Hexagonal Mg4Cu2SnGe from first principles

Mg4Cu2SnGe was derived from Mg4Rh2SnGe (P-6m2) by replacing Rh by Cu.

The geometry is from r2SCAN (our DFT code, 500 eV cutoff) under symmetry constraints. Values from PBEsol (our DFT code) and the machine-learned potential PET-MAD-S 1.6 follow a separate relaxation.

Computing times, on virtual CPUs of a shared AMD EPYC server
Method | k-points | One run
r2SCAN (our DFT code) | 10×10×4 | 73 s on 1 CPU
r2SCAN (VASP) | 10×10×4 | not given
PBEsol (our DFT code) | 10×10×4 | 34 s on 1 CPU
LAK (VASP) | 10×10×4 | not given
OFR2 (VASP) | 10×10×4 | not given
HSE06 (our DFT code) | 8×8×3 | 54 s on 4 CPUs
HSE12 (our DFT code) | 8×8×3 | 59 s on 4 CPUs
PET-MAD-S 1.6 | n/a | under 1 s on 1 CPU
One run is the wall time to compute the 8-atom cell from scratch, at fixed geometry with those k-points, plus any analysis of its bands, orbitals and charges, which differs between methods.

A machine-learned potential finds that this structure, once disturbed, distorts and gains at least 77 meV per atom. The density of states is a broadened average over interpolated bands, and can be 20% or more from the value at the Fermi level itself.

The crystal is hexagonal (P-6m2). Its primitive cell in POSCAR format:
Mg4Cu2SnGe
1.0
4.4202 0 0
-2.2101 3.828 0
0 0 8.7996
Mg Ge Cu Sn
4 1 2 1
Direct
0 0 0.336
0 0 0.664
0.3333 0.6667 0.1743
0.3333 0.6667 0.8257
0.6667 0.3333 0.5
0 0 0
0.3333 0.6667 0.5
0.6667 0.3333 0

Property | r2SCAN | PBEsol | PET-MAD-S 1.6
Formation energy (eV/atom) | −0.013 | −0.050 | −0.030
Volume per atom (Å³) | 18.61 | 18.43 | 18.63
Bulk modulus (GPa) | n/a | 60 | 58
Density of states at E_F (states/eV per atom) | 0.32 | 0.35 | n/a
Shear modulus (GPa) | n/a | 17 | 23
Debye temperature from elasticity (K) | n/a | 245 | 282
Highest phonon at Γ (cm⁻¹) | n/a | 282 | 292

It has no band gap in r2SCAN. It has none in HSE06 or HSE12 either.

At 0 K, PBEsol finds no imaginary vibration at the zone centre, though PET-MAD-S 1.6 finds it unstable, with imaginary vibration in a supercell of 32 atoms (down to 57i cm⁻¹).